Computed properties of PdCu2Cd2 (R-3m)

PdCu2Cd2 was derived from PdAu2Zn2 (R-3m) by replacing Au by Cu, then replacing Zn by Cd.

Structure relaxed by r2SCAN in our DFT code. Relaxed separately: the hybrid HSE03 (our DFT code), PBEsol (our DFT code) and the machine-learned potential PET-OMat-S.

Computing times, on virtual CPUs of a shared AMD EPYC server
Method | k-points | One run
r2SCAN (our DFT code) | 11×11×11 | 84 s on 1 CPU
r2SCAN (VASP) | 11×11×11 | not given
PBEsol (our DFT code) | 11×11×11 | 47 s on 1 CPU
r2SCAN+D3(BJ) (our DFT code) | 11×11×11 | 46 s on 1 CPU
HSE03 (our DFT code) | 9×9×9 | 34 s on 8 CPUs
PET-OMat-S | n/a | under 1 s on 1 CPU
One run is the wall time to compute the 5-atom cell from scratch, at fixed geometry with those k-points, plus any analysis of its bands, orbitals and charges, which differs between methods.

A machine-learned potential finds that this structure, once disturbed, distorts and gains at least 16 meV per atom. HSE03 tends to make a metal's bands too wide and its moments too large, so a GGA is often nearer to measurement. HSE03 is the screened hybrid HSE with about the range that was first printed for it, which is shorter than HSE06's. The density of states is a broadened average over interpolated bands, and can be 20% or more from the value at the Fermi level itself.

The crystal is trigonal (R-3m). Its primitive cell in POSCAR format:
PdCu2Cd2
1.0
2.2066 1.274 4.6201
-2.2066 1.274 4.6201
0 -2.548 4.6201
Cd Pd Cu
2 1 2
Direct
0.3996 0.3996 0.3996
0.6004 0.6004 0.6004
0 0 0
0.1912 0.1912 0.1912
0.8088 0.8088 0.8088

Property | r2SCAN | HSE03 | PBEsol | PET-OMat-S
Formation energy (eV/atom) | −0.080 | n/a | −0.069 | −0.069
Volume per atom (Å³) | 15.59 | 16.07 | 15.23 | 16.19
Bulk modulus (GPa) | n/a | n/a | n/a | 100
Density of states at E_F (states/eV per atom) | 0.30 | 0.27 | 0.31 | n/a
Highest phonon at Γ (cm⁻¹) | n/a | n/a | 191 | 177

It has no band gap in r2SCAN. It has none in HSE03 either.

At 0 K, r2SCAN finds almost no stiffness against one strain.